Crystal record: NaLiV2O6 (C2/c)

The starting structure is Materials Project mp-1221048.

VASP relaxed the atoms and the lattice in PBE+U, with PBE PAW potentials (Li_sv, O, Na_pv, V_pv), a 520 eV cutoff, Gaussian smearing of 0.05 eV, U = 3.25 eV on V d and 3×3×4 k-points along the computed cell's own vectors. r2SCAN was run once at that geometry, with no U, from the same starting spins. The spins are collinear and spin–orbit coupling is left out, so no moment has an orbital part. An atom's moment is the part within a sphere round it, so the atoms' moments needn't add up to the cell's.

Computing times, on virtual CPUs of a shared server
Method | k-points | Work | Runs | Total CPU time
PBE+U (VASP) | 3×3×4 | 1 cell of 20 atoms, relaxed | 4 | 51 min
r2SCAN (VASP) | 3×3×4 | 1 cell of 20 atoms, fixed geometry | 1 | 38 min
A total includes any relaxation, mostly from another method's geometry, and further runs for band edges, spin states, other properties or references, whose cells and meshes can differ.

The PBE+U formation energy is against the pure elements, each relaxed by the same method but with no U on V. It includes the fitted corrections of Wang et al. (2021) that the Materials Project uses: −0.687 eV for each O and −1.700 eV for each V. In a test on known compounds, such values lay typically 0.05 eV per atom from measured enthalpies, and over 0.18 in one case of ten. It doesn't show whether the crystal is stable against other compounds.

The crystal is monoclinic, C2/c (No. 15), with a = 10.337 Å, b = 10.241 Å, c = 5.881 Å, β = 112.4°. These and the sites are of the conventional cell, and the computed one has 20 atoms.

Element | Site | Position | Spin moment in PBE+U (μB) | Spin moment in r2SCAN (μB)
Li | 4e | 0, 0.2123, 3/4 | 0.00 | 0.00
O | 8f | 0.1323, 0.0955, 0.6819 | 0.00 | 0.00
O | 8f | 0.1168, 0.2700, 0.0970 | 0.00 | 0.00
O | 8f | 0.3593, 0.0314, 0.5456 | 0.00 | 0.00
Na | 4e | 0, 0.1053, 1/4 | 0.00 | 0.00
V | 8f | 0.1907, 0.4149, 0.2042 | 0.00 | 0.00

Net spin moment of the 20-atom cell: PBE+U gives 0.00 μB, r2SCAN gives 0.00 μB
Formation energy: PBE+U gives −2.415 eV/atom
Volume: PBE+U gives 14.39 Å³ per atom

In PBE+U the state given has no atom with a moment of 0.1 μB or more, and a gap at the computed k-points. Its spins started with sizes of 3 μB on V. The crystal was first relaxed from a start with parallel spins, and two other patterns of signs were then tried at that geometry. Both ended with much the same moments as the first. An order that wasn't tried may lie lower. The relaxation kept the symmetry of the atoms and their starting spins. Any distortions of under 0.02 Å were then averaged out.